Relaxed structures: Cs2LiYI6

A uniaxial stress strained Cs2LiYI6 along [110]. Positive strain is tensile. The atoms and the rest of the lattice relaxed, so that the only stress is the imposed one.

Cs2LiYI6 (Fm-3m), relaxed in HSE06 (VASP):
{"group": "Fm-3m", "cell": {"a": 12.028}, "sites": [["Cs", "8c", 0.25, 0.25, 0.25], ["I", "24e", 0, 0, 0.2497], ["Li", "4a", 0, 0, 0], ["Y", "4b", 0, 0, 0.5]]}

Cs2LiYI6 (Fm-3m), relaxed in PBEsol (GPAW):
{"group": "Fm-3m", "cell": {"a": 11.793}, "sites": [["Cs", "8c", 0.25, 0.25, 0.25], ["I", "24e", 0, 0, 0.2476], ["Li", "4a", 0, 0, 0], ["Y", "4b", 0, 0, 0.5]]}

Cs2LiYI6 (Fm-3m), relaxed in MS-PBEl (VASP):
{"group": "Fm-3m", "cell": {"a": 12.287}, "sites": [["Cs", "8c", 0.25, 0.25, 0.25], ["I", "24e", 0, 0, 0.2519], ["Li", "4a", 0, 0, 0], ["Y", "4b", 0, 0, 0.5]]}

Cs2LiYI6 (Fm-3m), relaxed in B1WC (VASP):
{"group": "Fm-3m", "cell": {"a": 11.791}, "sites": [["Cs", "8c", 0.25, 0.25, 0.25], ["I", "24e", 0, 0, 0.2477], ["Li", "4a", 0, 0, 0], ["Y", "4b", 0, 0, 0.5]]}

Cs2LiYI6 (Fm-3m), -1% uniaxial strain along [110], relaxed in HSE06 (VASP):
{"group": "Immm", "cell": {"a": 8.42, "b": 8.517, "c": 12.077}, "sites": [["Cs", "4j", 0, 0.5, 0.2504], ["I", "4i", 0, 0, 0.2506], ["I", "8n", 0.2485, 0.2494, 0], ["Li", "2a", 0, 0, 0], ["Y", "2c", 0, 0, 0.5]]}

Cs2LiYI6 (Fm-3m), -1% uniaxial strain along [110], relaxed in PBEsol (GPAW):
{"group": "Immm", "cell": {"a": 8.255, "b": 8.364, "c": 11.823}, "sites": [["Cs", "4j", 0, 0.5, 0.2505], ["I", "4i", 0, 0, 0.248], ["I", "8n", 0.2466, 0.2475, 0], ["Li", "2a", 0, 0, 0], ["Y", "2c", 0, 0, 0.5]]}

Cs2LiYI6 (Fm-3m), -1% uniaxial strain along [110], relaxed in r2SCAN (VASP):
{"group": "Immm", "cell": {"a": 8.402, "b": 8.502, "c": 12.045}, "sites": [["Cs", "4j", 0, 0.5, 0.2505], ["I", "4i", 0, 0, 0.2495], ["I", "8n", 0.2477, 0.2485, 0], ["Li", "2a", 0, 0, 0], ["Y", "2c", 0, 0, 0.5]]}

Cs2LiYI6 (Fm-3m), -1% uniaxial strain along [110], relaxed in B1WC (VASP):
{"group": "Immm", "cell": {"a": 8.254, "b": 8.361, "c": 11.822}, "sites": [["Cs", "4j", 0, 0.5, 0.2505], ["I", "4i", 0, 0, 0.2482], ["I", "8n", 0.2467, 0.2476, 0], ["Li", "2a", 0, 0, 0], ["Y", "2c", 0, 0, 0.5]]}

Cs2LiYI6 (Fm-3m), +1% uniaxial strain along [110], relaxed in HSE06 (VASP):
{"group": "Immm", "cell": {"a": 8.493, "b": 8.59, "c": 11.977}, "sites": [["Cs", "4j", 0, 0.5, 0.2504], ["I", "4i", 0, 0, 0.2487], ["I", "8n", 0.25, 0.251, 0], ["Li", "2a", 0, 0, 0], ["Y", "2c", 0, 0, 0.5]]}

Cs2LiYI6 (Fm-3m), +1% uniaxial strain along [110], relaxed in PBEsol (GPAW):
{"group": "Immm", "cell": {"a": 8.316, "b": 8.422, "c": 11.762}, "sites": [["Cs", "4j", 0, 0.5, 0.2505], ["I", "4i", 0, 0, 0.247], ["I", "8n", 0.2476, 0.2486, 0], ["Li", "2a", 0, 0, 0], ["Y", "2c", 0, 0, 0.5]]}

Cs2LiYI6 (Fm-3m), +1% uniaxial strain along [110], relaxed in r2SCAN (VASP):
{"group": "Immm", "cell": {"a": 8.473, "b": 8.572, "c": 11.959}, "sites": [["Cs", "4j", 0, 0.5, 0.2504], ["I", "4i", 0, 0, 0.248], ["I", "8n", 0.249, 0.2499, 0], ["Li", "2a", 0, 0, 0], ["Y", "2c", 0, 0, 0.5]]}

Cs2LiYI6 (Fm-3m), +1% uniaxial strain along [110], relaxed in B1WC (VASP):
{"group": "Immm", "cell": {"a": 8.316, "b": 8.421, "c": 11.759}, "sites": [["Cs", "4j", 0, 0.5, 0.2504], ["I", "4i", 0, 0, 0.2471], ["I", "8n", 0.2478, 0.2488, 0], ["Li", "2a", 0, 0, 0], ["Y", "2c", 0, 0, 0.5]]}

Cs2LiYI6 (Fm-3m), +2% uniaxial strain along [110], relaxed in HSE06 (VASP):
{"group": "Immm", "cell": {"a": 8.484, "b": 8.675, "c": 11.927}, "sites": [["Cs", "4j", 0, 0.5, 0.2507], ["I", "4i", 0, 0, 0.2478], ["I", "8n", 0.2498, 0.2476, 0.5], ["Li", "2a", 0, 0, 0], ["Y", "2c", 0, 0, 0.5]]}

Cs2LiYI6 (Fm-3m), +2% uniaxial strain along [110], relaxed in PBEsol (GPAW):
{"group": "Immm", "cell": {"a": 8.295, "b": 8.506, "c": 11.731}, "sites": [["Cs", "4j", 0, 0.5, 0.251], ["I", "4i", 0, 0, 0.2465], ["I", "8n", 0.2476, 0.2498, 0], ["Li", "2a", 0, 0, 0], ["Y", "2c", 0, 0, 0.5]]}

Cs2LiYI6 (Fm-3m), +2% uniaxial strain along [110], relaxed in r2SCAN (VASP):
{"group": "Immm", "cell": {"a": 8.46, "b": 8.657, "c": 11.916}, "sites": [["Cs", "4j", 0, 0.5, 0.2508], ["I", "4i", 0, 0, 0.2472], ["I", "8n", 0.2492, 0.2512, 0], ["Li", "2a", 0, 0, 0], ["Y", "2c", 0, 0, 0.5]]}

Cs2LiYI6 (Fm-3m), +2% uniaxial strain along [110], relaxed in MS-PBEl (VASP):
{"group": "Immm", "cell": {"a": 8.701, "b": 8.863, "c": 12.131}, "sites": [["Cs", "4j", 0, 0.5, 0.2503], ["I", "4i", 0, 0, 0.2488], ["I", "8n", 0.2468, 0.2447, 0.5], ["Li", "2a", 0, 0, 0], ["Y", "2c", 0, 0, 0.5]]}

Cs2LiYI6 (Fm-3m), +2% uniaxial strain along [110], relaxed in B1WC (VASP):
{"group": "Immm", "cell": {"a": 8.297, "b": 8.505, "c": 11.726}, "sites": [["Cs", "4j", 0, 0.5, 0.2508], ["I", "4i", 0, 0, 0.2465], ["I", "8n", 0.2478, 0.25, 0], ["Li", "2a", 0, 0, 0], ["Y", "2c", 0, 0, 0.5]]}

Cs2LiYI6 (Fm-3m), +2% uniaxial strain along [110], other dimensions held, relaxed in HSE06 (VASP):
{"group": "Immm", "cell": {"a": 8.505, "b": 8.675, "c": 12.028}, "sites": [["Cs", "4j", 0, 0.5, 0.2506], ["I", "4i", 0, 0, 0.2492], ["I", "8n", 0.2496, 0.2477, 0.5], ["Li", "2a", 0, 0, 0], ["Y", "2c", 0, 0, 0.5]]}

Cs2LiYI6 (Fm-3m), +2% uniaxial strain along [110], other dimensions held, relaxed in PBEsol (GPAW):
{"group": "Immm", "cell": {"a": 8.339, "b": 8.506, "c": 11.793}, "sites": [["Cs", "4j", 0, 0.5, 0.2507], ["I", "4i", 0, 0, 0.2472], ["I", "8n", 0.2481, 0.2499, 0], ["Li", "2a", 0, 0, 0], ["Y", "2c", 0, 0, 0.5]]}

Cs2LiYI6 (Fm-3m), +2% uniaxial strain along [110], other dimensions held, relaxed in r2SCAN (VASP):
{"group": "Immm", "cell": {"a": 8.487, "b": 8.657, "c": 12.002}, "sites": [["Cs", "4j", 0, 0.5, 0.2506], ["I", "4i", 0, 0, 0.2484], ["I", "8n", 0.2495, 0.2512, 0], ["Li", "2a", 0, 0, 0], ["Y", "2c", 0, 0, 0.5]]}

Cs2LiYI6 (Fm-3m), +2% uniaxial strain along [110], other dimensions held, relaxed in MS-PBEl (VASP):
{"group": "Immm", "cell": {"a": 8.689, "b": 8.863, "c": 12.288}, "sites": [["Cs", "4j", 0, 0.5, 0.2503], ["I", "4i", 0, 0, 0.2513], ["I", "8n", 0.2473, 0.2452, 0.5], ["Li", "2a", 0, 0, 0], ["Y", "2c", 0, 0, 0.5]]}

Cs2LiYI6 (Fm-3m), +2% uniaxial strain along [110], other dimensions held, relaxed in B1WC (VASP):
{"group": "Immm", "cell": {"a": 8.338, "b": 8.505, "c": 11.791}, "sites": [["Cs", "4j", 0, 0.5, 0.2506], ["I", "4i", 0, 0, 0.2473], ["I", "8n", 0.2482, 0.25, 0], ["Li", "2a", 0, 0, 0], ["Y", "2c", 0, 0, 0.5]]}
